Ru5Rh3 (Im-3m)

This crystal was built from Ru5Ni3 (Im-3m; itself made from Fe5Co3 by substitution) by replacing Ni by Rh.

Method
VASP relaxed the cell in PBEsol, with PBE PAW potentials (Ru_pv, Rh_pv), a 500 eV cutoff, Gaussian smearing of 0.1 eV. A copy was also relaxed with the machine-learned potential SevenNet-l3i5 and r2SCAN+rVV10 (VASP).

Computing times, on virtual CPUs of a shared server
Method | k-points | One run
PBEsol (VASP) | 9×9×9 | 2.8 min on 2 CPUs
r2SCAN+rVV10 (VASP) | 9×9×9 | 7.9 min on 16 CPUs
SevenNet-l3i5 | n/a | under 1 s on 1 CPU
One run is the wall time to compute the 8-atom cell from scratch, at fixed geometry with those k-points, plus any analysis of its bands, orbitals and charges, which differs between methods.

A machine-learned potential finds that this structure, once disturbed, distorts and gains at least 522 meV per atom. The density of states is a broadened average over interpolated bands, and can be 20% or more from the value at the Fermi level itself. Bulk Ru5Rh3 was computed with parallel spins. At its relaxed geometry under PBEsol, one antiparallel start ends within 15 meV per magnetic atom, so the true order is left open.

Structure
The crystal is cubic (Im-3m). Its primitive cell in JSON:
{"lattice_angstrom": [[-3.0231, 3.0231, 3.0231], [3.0231, -3.0231, 3.0231], [3.0231, 3.0231, -3.0231]], "species": ["Rh", "Rh", "Rh", "Ru", "Ru", "Ru", "Ru", "Ru"], "fractional": [[0.0, 0.5, 0.5], [0.5, 0.5, 0.0], [0.5, 0.0, 0.5], [0.0, 0.0, 0.0], [0.0, 0.0, 0.5], [0.0, 0.5, 0.0], [0.5, 0.0, 0.0], [0.5, 0.5, 0.5]]}

Properties
Property | PBEsol | SevenNet-l3i5 | r2SCAN+rVV10
Formation energy (eV/atom) | 0.576 | 0.208 | n/a
Spin moment per atom (μB) | 0.28 | n/a | 1.18
Volume per atom (Å³) | 13.81 | 14.00 | n/a
Density of states at E_F (states/eV per atom) | 1.90 | n/a | 1.39

It has no band gap in PBEsol, and the states at the Fermi level are mainly Ru d and Rh d.

Stability
At 0 K, SevenNet-l3i5 finds it unstable against strain. In PBEsol it is unstable against its elements.